Relaxed structures: SnZnO2

In SnZnO2, every Sn atom was replaced by Cu, Ge, Cd or Pb. Each began in the structure of SnZnO2, and the atoms and the lattice relaxed within its symmetry.

CdZnO2 (Pmmm), unstable to distortion according to a learned potential, relaxed in rev-vdW-DF2 (VASP):
{"group": "Pmmm", "cell": {"a": 2.862, "b": 3.093, "c": 5.583}, "sites": [["Cd", "1h", 0.5, 0.5, 0.5], ["O", "2q", 0, 0, 0.2544], ["Zn", "1b", 0.5, 0, 0]]}

PbZnO2 (Pmma), unstable to distortion according to a learned potential, relaxed in rev-vdW-DF2 (VASP):
{"group": "Pmma", "cell": {"a": 5.702, "b": 5.742, "c": 4.459}, "sites": [["O", "4g", 0, 0.2421, 0], ["Pb", "2f", 0.25, 0.5, 0.2644], ["Zn", "2e", 0.25, 0, 0.9344]]}

PbZnO2 (Pmma), held on the lattice of SnZnO2, relaxed in rev-vdW-DF2 (VASP):
{"group": "Pmma", "cell": {"a": 5.525, "b": 5.54, "c": 4.734}, "sites": [["O", "4g", 0, 0.2478, 0], ["Pb", "2f", 0.25, 0.5, 0.2626], ["Zn", "2e", 0.25, 0, 0.9181]]}
